Relaxed structures: Sr2LaInTe4

One point defect at a time was put into Sr2LaInTe4: Sr vacancy (site 1 of 2); La-on-Sr antisite (site 1 of 2); In vacancy. The perfect cell has 32 atoms. Its lattice was held, and the atoms relaxed.

A neutral Sr vacancy (site 1 of 2) in Sr2LaInTe4 (P2/m), 32-atom cell, spin-polarized, relaxed in r2SCAN:
{"group": "C2/m", "cell": {"a": 16.035, "b": 18.891, "c": 9.504, "beta": 124.14}, "sites": [["In", "2c", 0, 0, 0.5], ["In", "2d", 0, 0.5, 0.5], ["In", "4h", 0, 0.2425, 0.5], ["La", "8j", 0.2473, 0.1238, 0.0008], ["Sr", "2b", 0, 0.5, 0], ["Sr", "4g", 0, 0.251, 0], ["Sr", "8j", 0.2489, 0.1237, 0.4956], ["Te", "4i", 0.2494, 0.5, 0.2398], ["Te", "4i", 0.2494, 0, 0.2392], ["Te", "8j", 0.0057, 0.1347, 0.7453], ["Te", "8j", 0.0071, 0.375, 0.7564], ["Te", "8j", 0.2475, 0.2493, 0.755]]}

A neutral Sr vacancy (site 1 of 2) in Sr2LaInTe4 (P2/m), 32-atom cell, spin-polarized, relaxed in PBEsol (doubtful):
{"group": "C2/m", "cell": {"a": 15.694, "b": 18.539, "c": 9.341, "beta": 123.68}, "sites": [["In", "2c", 0, 0, 0.5], ["In", "2d", 0, 0.5, 0.5], ["In", "4h", 0, 0.2437, 0.5], ["La", "8j", 0.2471, 0.1241, 0.0004], ["Sr", "2b", 0, 0.5, 0], ["Sr", "4g", 0, 0.2508, 0], ["Sr", "8j", 0.2484, 0.1239, 0.4961], ["Te", "4i", 0.2461, 0.5, 0.7551], ["Te", "4i", 0.2489, 0, 0.7589], ["Te", "8j", 0.0063, 0.1322, 0.7472], ["Te", "8j", 0.0067, 0.3754, 0.7529], ["Te", "8j", 0.2466, 0.2492, 0.7545]]}

A neutral La-on-Sr antisite (site 1 of 2) in Sr2LaInTe4 (P2/m), 32-atom cell, spin-polarized, relaxed in r2SCAN:
{"group": "C2/m", "cell": {"a": 16.035, "b": 18.891, "c": 9.504, "beta": 124.14}, "sites": [["In", "2c", 0, 0, 0.5], ["In", "2d", 0, 0.5, 0.5], ["In", "4h", 0, 0.2511, 0.5], ["La", "2a", 0, 0, 0], ["La", "8j", 0.2484, 0.3746, 0.9994], ["Sr", "2b", 0, 0.5, 0], ["Sr", "4g", 0, 0.2496, 0], ["Sr", "8j", 0.2491, 0.3747, 0.4979], ["Te", "4i", 0.2462, 0, 0.2391], ["Te", "4i", 0.2491, 0.5, 0.2412], ["Te", "8j", 0.006, 0.3742, 0.7594], ["Te", "8j", 0.006, 0.1213, 0.7655], ["Te", "8j", 0.2492, 0.2497, 0.2415]]}

A neutral La-on-Sr antisite (site 1 of 2) in Sr2LaInTe4 (P2/m), 32-atom cell, spin-polarized, relaxed in PBEsol:
{"group": "C2/m", "cell": {"a": 15.694, "b": 18.539, "c": 9.341, "beta": 123.68}, "sites": [["In", "2c", 0, 0, 0.5], ["In", "2d", 0, 0.5, 0.5], ["In", "4h", 0, 0.2501, 0.5], ["La", "2a", 0, 0, 0], ["La", "8j", 0.2482, 0.3746, 0.9993], ["Sr", "2b", 0, 0.5, 0], ["Sr", "4g", 0, 0.2495, 0], ["Sr", "8j", 0.2492, 0.3747, 0.4983], ["Te", "4i", 0.2473, 0, 0.2398], ["Te", "4i", 0.2494, 0, 0.7573], ["Te", "8j", 0.0059, 0.3741, 0.7567], ["Te", "8j", 0.0063, 0.1212, 0.7628], ["Te", "8j", 0.2495, 0.2503, 0.7573]]}

A neutral In vacancy in Sr2LaInTe4 (P2/m), 32-atom cell, relaxed in r2SCAN:
{"group": "C2/m", "cell": {"a": 16.035, "b": 18.891, "c": 9.504, "beta": 124.14}, "sites": [["In", "2d", 0, 0.5, 0.5], ["In", "4h", 0, 0.2463, 0.5], ["La", "8j", 0.2473, 0.1243, 0.9941], ["Sr", "2a", 0, 0, 0], ["Sr", "2b", 0, 0.5, 0], ["Sr", "4g", 0, 0.2514, 0], ["Sr", "8j", 0.2463, 0.124, 0.4992], ["Te", "4i", 0.2483, 0.5, 0.7573], ["Te", "4i", 0.2492, 0, 0.7577], ["Te", "8j", 0.0065, 0.3772, 0.7554], ["Te", "8j", 0.0072, 0.1282, 0.7625], ["Te", "8j", 0.2491, 0.25, 0.7576]]}

A neutral In vacancy in Sr2LaInTe4 (P2/m), 32-atom cell, relaxed in PBEsol:
{"group": "C2/m", "cell": {"a": 15.694, "b": 18.539, "c": 9.341, "beta": 123.68}, "sites": [["In", "2d", 0, 0.5, 0.5], ["In", "4h", 0, 0.2468, 0.5], ["La", "8j", 0.2477, 0.1244, 0.9947], ["Sr", "2a", 0, 0, 0], ["Sr", "2b", 0, 0.5, 0], ["Sr", "4g", 0, 0.2513, 0], ["Sr", "8j", 0.2464, 0.1241, 0.4992], ["Te", "4i", 0.2471, 0.5, 0.7563], ["Te", "4i", 0.2481, 0, 0.7565], ["Te", "8j", 0.0065, 0.3769, 0.7528], ["Te", "8j", 0.0072, 0.1282, 0.76], ["Te", "8j", 0.2478, 0.2503, 0.7565]]}
